Relaxed structures: Pt2GeSi

The outermost plane of Ge on both faces of a (100) film of Pt2GeSi was replaced by Zr, Sn or Ta. The film has 12 atoms in its cell. They relaxed, at the in-plane lattice that an earlier step gave it.

A (100) film of Pt2GeSi, about 7 Å thick ({110} on the underlying tetragonal axes), with Ta for the outermost Ge, relaxed in PBEsol (VASP):
12
Lattice="4.9045 0 0 0 5.0149 0 0 0 18.1659" pbc="T T F"
Pt 0 0.744 6.606
Si 2.452 1.641 6.603
Pt 2.452 4.188 6.62
Ta 0 3.228 6.653
Pt 2.452 0.994 9.083
Ge 0 1.728 9.083
Si 2.452 3.461 9.083
Pt 0 4.251 9.083
Ta 0 3.228 11.513
Pt 2.452 4.188 11.546
Pt 0 0.744 11.56
Si 2.452 1.641 11.563
